Relaxed structures: HfNb2N3

In HfNb2N3, every Nb atom was replaced by V or Zr. Each began in the structure of HfNb2N3, and the atoms and the lattice relaxed within its symmetry.

HfNb2N3 (P-6m2), relaxed in LDA (VASP):
{"group": "P-6m2", "cell": {"a": 2.983, "c": 16.397}, "sites": [["Hf", "2g", 0, 0, 0.3327], ["N", "2i", "2/3", "1/3", 0.0828], ["N", "2i", "2/3", "1/3", 0.2471], ["N", "2i", "2/3", "1/3", 0.4185], ["Nb", "1a", 0, 0, 0], ["Nb", "1d", "1/3", "2/3", 0.5], ["Nb", "2h", "1/3", "2/3", 0.1663]]}

HfNb2N3 (P-6m2), relaxed in BEEF-vdW (VASP):
{"group": "P-6m2", "cell": {"a": 3.029, "c": 16.721}, "sites": [["Hf", "2g", 0, 0, 0.3328], ["N", "2i", "2/3", "1/3", 0.0829], ["N", "2i", "2/3", "1/3", 0.2472], ["N", "2i", "2/3", "1/3", 0.4185], ["Nb", "1a", 0, 0, 0], ["Nb", "1d", "1/3", "2/3", 0.5], ["Nb", "2h", "1/3", "2/3", 0.1663]]}

HfNb2N3 (P-6m2), relaxed in MS2 (VASP):
{"group": "P-6m2", "cell": {"a": 3.006, "c": 16.589}, "sites": [["Hf", "2g", 0, 0, 0.333], ["N", "2i", "2/3", "1/3", 0.0831], ["N", "2i", "2/3", "1/3", 0.2477], ["N", "2i", "2/3", "1/3", 0.4184], ["Nb", "1a", 0, 0, 0], ["Nb", "1d", "1/3", "2/3", 0.5], ["Nb", "2h", "1/3", "2/3", 0.1666]]}

HfNb2N3 (P-6m2), relaxed in HSE12s (our DFT code):
{"group": "P-6m2", "cell": {"a": 2.997, "c": 16.547}, "sites": [["Hf", "2g", 0, 0, 0.3329], ["N", "2i", "2/3", "1/3", 0.0827], ["N", "2i", "2/3", "1/3", 0.2464], ["N", "2i", "2/3", "1/3", 0.4192], ["Nb", "1a", 0, 0, 0], ["Nb", "1d", "1/3", "2/3", 0.5], ["Nb", "2h", "1/3", "2/3", 0.1661]]}

HfV2N3 (P-6m2), relaxed in r2SCAN (our DFT code):
{"group": "P-6m2", "cell": {"a": 2.89, "c": 15.825}, "sites": [["Hf", "2g", 0, 0, 0.3294], ["N", "2i", "2/3", "1/3", 0.0799], ["N", "2i", "2/3", "1/3", 0.2379], ["N", "2i", "2/3", "1/3", 0.4217], ["V", "1a", 0, 0, 0], ["V", "1d", "1/3", "2/3", 0.5], ["V", "2h", "1/3", "2/3", 0.1605]]}

HfV2N3 (P-6m2), relaxed in PBEsol (our DFT code):
{"group": "P-6m2", "cell": {"a": 2.875, "c": 15.689}, "sites": [["Hf", "2g", 0, 0, 0.329], ["N", "2i", "2/3", "1/3", 0.0794], ["N", "2i", "2/3", "1/3", 0.2371], ["N", "2i", "2/3", "1/3", 0.4219], ["V", "1a", 0, 0, 0], ["V", "1d", "1/3", "2/3", 0.5], ["V", "2h", "1/3", "2/3", 0.1601]]}

HfV2N3 (P-6m2), relaxed in BEEF-vdW (VASP):
{"group": "P-6m2", "cell": {"a": 2.911, "c": 15.888}, "sites": [["Hf", "2g", 0, 0, 0.3294], ["N", "2i", "2/3", "1/3", 0.0799], ["N", "2i", "2/3", "1/3", 0.2384], ["N", "2i", "2/3", "1/3", 0.4213], ["V", "1a", 0, 0, 0], ["V", "1d", "1/3", "2/3", 0.5], ["V", "2h", "1/3", "2/3", 0.1607]]}

HfV2N3 (P-6m2), relaxed in MS2 (VASP):
{"group": "P-6m2", "cell": {"a": 2.881, "c": 15.82}, "sites": [["Hf", "2g", 0, 0, 0.3298], ["N", "2i", "2/3", "1/3", 0.0804], ["N", "2i", "2/3", "1/3", 0.2392], ["N", "2i", "2/3", "1/3", 0.4213], ["V", "1a", 0, 0, 0], ["V", "1d", "1/3", "2/3", 0.5], ["V", "2h", "1/3", "2/3", 0.1612]]}

HfV2N3 (P-6m2), relaxed in HSE06 (our DFT code):
{"group": "P-6m2", "cell": {"a": 2.871, "c": 15.758}, "sites": [["Hf", "2g", 0, 0, 0.3292], ["N", "2i", "2/3", "1/3", 0.0801], ["N", "2i", "2/3", "1/3", 0.2374], ["N", "2i", "2/3", "1/3", 0.4221], ["V", "1a", 0, 0, 0], ["V", "1d", "1/3", "2/3", 0.5], ["V", "2h", "1/3", "2/3", 0.1605]]}

HfV2N3 (P-6m2), relaxed in HSE12s (our DFT code):
{"group": "P-6m2", "cell": {"a": 2.864, "c": 15.702}, "sites": [["Hf", "2g", 0, 0, 0.3294], ["N", "2i", "2/3", "1/3", 0.08], ["N", "2i", "2/3", "1/3", 0.2374], ["N", "2i", "2/3", "1/3", 0.4222], ["V", "1a", 0, 0, 0], ["V", "1d", "1/3", "2/3", 0.5], ["V", "2h", "1/3", "2/3", 0.1605]]}

HfZr2N3 (P-6m2), relaxed in LDA (VASP):
{"group": "P-6m2", "cell": {"a": 3.13, "c": 16.183}, "sites": [["Hf", "2g", 0, 0, 0.3338], ["N", "2i", "2/3", "1/3", 0.084], ["N", "2i", "2/3", "1/3", 0.2523], ["N", "2i", "2/3", "1/3", 0.4156], ["Zr", "1a", 0, 0, 0], ["Zr", "1d", "1/3", "2/3", 0.5], ["Zr", "2h", "1/3", "2/3", 0.1676]]}

HfZr2N3 (P-6m2), relaxed in BEEF-vdW (VASP):
{"group": "P-6m2", "cell": {"a": 3.181, "c": 16.487}, "sites": [["Hf", "2g", 0, 0, 0.3337], ["N", "2i", "2/3", "1/3", 0.0839], ["N", "2i", "2/3", "1/3", 0.2522], ["N", "2i", "2/3", "1/3", 0.4155], ["Zr", "1a", 0, 0, 0], ["Zr", "1d", "1/3", "2/3", 0.5], ["Zr", "2h", "1/3", "2/3", 0.1674]]}

HfZr2N3 (P-6m2), relaxed in MS2 (VASP):
{"group": "P-6m2", "cell": {"a": 3.16, "c": 16.348}, "sites": [["Hf", "2g", 0, 0, 0.3338], ["N", "2i", "2/3", "1/3", 0.084], ["N", "2i", "2/3", "1/3", 0.2525], ["N", "2i", "2/3", "1/3", 0.4154], ["Zr", "1a", 0, 0, 0], ["Zr", "1d", "1/3", "2/3", 0.5], ["Zr", "2h", "1/3", "2/3", 0.1677]]}

HfZr2N3 (P-6m2), relaxed in HSE06 (our DFT code):
{"group": "P-6m2", "cell": {"a": 3.163, "c": 16.308}, "sites": [["Hf", "2g", 0, 0, 0.3335], ["N", "2i", "2/3", "1/3", 0.0836], ["N", "2i", "2/3", "1/3", 0.2515], ["N", "2i", "2/3", "1/3", 0.4158], ["Zr", "1a", 0, 0, 0], ["Zr", "1d", "1/3", "2/3", 0.5], ["Zr", "2h", "1/3", "2/3", 0.167]]}

HfZr2N3 (P-6m2), relaxed in HSE12s (our DFT code):
{"group": "P-6m2", "cell": {"a": 3.158, "c": 16.288}, "sites": [["Hf", "2g", 0, 0, 0.3335], ["N", "2i", "2/3", "1/3", 0.0836], ["N", "2i", "2/3", "1/3", 0.2515], ["N", "2i", "2/3", "1/3", 0.4159], ["Zr", "1a", 0, 0, 0], ["Zr", "1d", "1/3", "2/3", 0.5], ["Zr", "2h", "1/3", "2/3", 0.167]]}

HfZr2N3 (P-6m2), held on the lattice of HfNb2N3, relaxed in r2SCAN (our DFT code):
{"group": "P-6m2", "cell": {"a": 3.016, "c": 16.686}, "sites": [["Hf", "2g", 0, 0, 0.3338], ["N", "2i", "2/3", "1/3", 0.084], ["N", "2i", "2/3", "1/3", 0.2525], ["N", "2i", "2/3", "1/3", 0.4156], ["Zr", "1a", 0, 0, 0], ["Zr", "1d", "1/3", "2/3", 0.5], ["Zr", "2h", "1/3", "2/3", 0.1675]]}

HfZr2N3 (P-6m2), held on the lattice of HfNb2N3, relaxed in PBEsol (our DFT code):
{"group": "P-6m2", "cell": {"a": 3.002, "c": 16.508}, "sites": [["Hf", "2g", 0, 0, 0.3338], ["N", "2i", "2/3", "1/3", 0.084], ["N", "2i", "2/3", "1/3", 0.2521], ["N", "2i", "2/3", "1/3", 0.4159], ["Zr", "1a", 0, 0, 0], ["Zr", "1d", "1/3", "2/3", 0.5], ["Zr", "2h", "1/3", "2/3", 0.1674]]}

HfZr2N3 (P-6m2), held on the lattice of HfNb2N3, relaxed in BEEF-vdW (VASP):
{"group": "P-6m2", "cell": {"a": 3.029, "c": 16.721}, "sites": [["Hf", "2g", 0, 0, 0.3338], ["N", "2i", "2/3", "1/3", 0.084], ["N", "2i", "2/3", "1/3", 0.2526], ["N", "2i", "2/3", "1/3", 0.4155], ["Zr", "1a", 0, 0, 0], ["Zr", "1d", "1/3", "2/3", 0.5], ["Zr", "2h", "1/3", "2/3", 0.1675]]}

HfZr2N3 (P-6m2), held on the lattice of HfNb2N3, relaxed in MS2 (VASP):
{"group": "P-6m2", "cell": {"a": 3.006, "c": 16.589}, "sites": [["Hf", "2g", 0, 0, 0.3339], ["N", "2i", "2/3", "1/3", 0.0842], ["N", "2i", "2/3", "1/3", 0.2529], ["N", "2i", "2/3", "1/3", 0.4155], ["Zr", "1a", 0, 0, 0], ["Zr", "1d", "1/3", "2/3", 0.5], ["Zr", "2h", "1/3", "2/3", 0.1678]]}

HfZr2N3 (P-6m2), held on the lattice of HfNb2N3, relaxed in HSE06 (our DFT code):
{"group": "P-6m2", "cell": {"a": 3.002, "c": 16.591}, "sites": [["Hf", "2g", 0, 0, 0.3336], ["N", "2i", "2/3", "1/3", 0.0838], ["N", "2i", "2/3", "1/3", 0.2518], ["N", "2i", "2/3", "1/3", 0.4159], ["Zr", "1a", 0, 0, 0], ["Zr", "1d", "1/3", "2/3", 0.5], ["Zr", "2h", "1/3", "2/3", 0.1672]]}

HfZr2N3 (P-6m2), held on the lattice of HfNb2N3, relaxed in HSE12s (our DFT code):
{"group": "P-6m2", "cell": {"a": 2.997, "c": 16.546}, "sites": [["Hf", "2g", 0, 0, 0.3336], ["N", "2i", "2/3", "1/3", 0.0838], ["N", "2i", "2/3", "1/3", 0.2517], ["N", "2i", "2/3", "1/3", 0.4159], ["Zr", "1a", 0, 0, 0], ["Zr", "1d", "1/3", "2/3", 0.5], ["Zr", "2h", "1/3", "2/3", 0.1672]]}
